Relaxed structures: Ge5Si7

In Ge5Si7, one Ge atom in 10 (site 5 of 5) was replaced by P, Sn or Sb. All runs used one cell of 24 atoms, in which the atoms and the lattice relaxed.

P substituting for Ge (site 5 of 5) in Ge5Si7 (R3), 1 in 10, relaxed in PBEsol (GPAW):
24
Lattice="-3.3742 -5.8443 0 6.7484 0 0 0 3.8962 12.768" pbc="T T T"
Si -2.249 -3.871 0.427
Si 1.146 -1.961 0.427
Si 4.477 -0.012 0.427
Si -2.198 -3.898 2.78
Si 1.098 -1.992 2.78
Si 4.475 0.045 2.78
P 0 -3.896 3.535
Ge 3.374 -1.948 3.584
Ge 0 0 3.617
Ge 0 -3.896 5.961
Ge 3.374 -1.948 6.025
Si 0 0 6.025
Si 1.105 -1.919 6.777
Si 4.534 0.003 6.777
Si 1.11 1.916 6.777
Si 1.113 -1.966 9.14
Si 4.489 0.02 9.14
Si 1.147 1.947 9.14
Ge 3.374 -1.948 9.931
Ge 0 0 9.916
Ge 3.374 1.948 10.017
Ge 3.374 -1.948 12.41
Ge 0 0 12.373
Si 3.374 1.948 12.45

Sn substituting for Ge (site 5 of 5) in Ge5Si7 (R3), 1 in 10, relaxed in PBEsol (GPAW):
24
Lattice="-3.3978 -5.8851 0 6.7955 0 0 0 3.9234 12.9536" pbc="T T T"
Si -2.311 -3.893 0.397
Si 1.182 -1.937 0.397
Si 4.527 -0.055 0.397
Si -2.397 -3.921 2.759
Si 1.201 -1.848 2.759
Si 4.595 -0.115 2.759
Sn 0 -3.923 3.602
Ge 3.398 -1.962 3.642
Ge 0 0 3.653
Ge 3.398 -1.962 6.117
Si 0 0 6.094
Ge 0 -3.923 6.206
Si 1.115 -1.916 6.927
Si 4.578 -0.008 6.927
Si 1.102 1.924 6.927
Si 1.126 -1.944 9.294
Si 4.549 -0.003 9.294
Si 1.121 1.947 9.294
Ge 3.398 -1.962 10.073
Ge 0 0 10.146
Ge 3.398 1.962 10.096
Ge 3.398 -1.962 12.533
Si 3.398 1.962 12.528
Ge 0 0 12.619

Sb substituting for Ge (site 5 of 5) in Ge5Si7 (R3), 1 in 10, relaxed in PBEsol (GPAW):
24
Lattice="-3.4102 -5.9067 0 6.8205 0 0 0 3.9378 12.8797" pbc="T T T"
Si -2.315 -3.906 0.369
Si 1.185 -1.949 0.369
Si 4.54 -0.052 0.369
Si -2.43 -3.933 2.721
Si 1.219 -1.836 2.721
Si 4.621 -0.138 2.721
Sb 0 -3.938 3.581
Ge 3.41 -1.969 3.647
Ge 0 0 3.653
Ge 3.41 -1.969 6.113
Si 0 0 6.082
Ge 0 -3.938 6.233
Si 1.124 -1.907 6.885
Si 4.607 -0.02 6.885
Si 1.089 1.927 6.885
Si 1.128 -1.955 9.248
Si 4.563 0.001 9.248
Si 1.129 1.954 9.248
Ge 3.41 -1.969 9.998
Ge 3.41 1.969 10.035
Ge 0 0 10.067
Ge 3.41 -1.969 12.465
Ge 0 0 12.543
Si 3.41 1.969 12.468
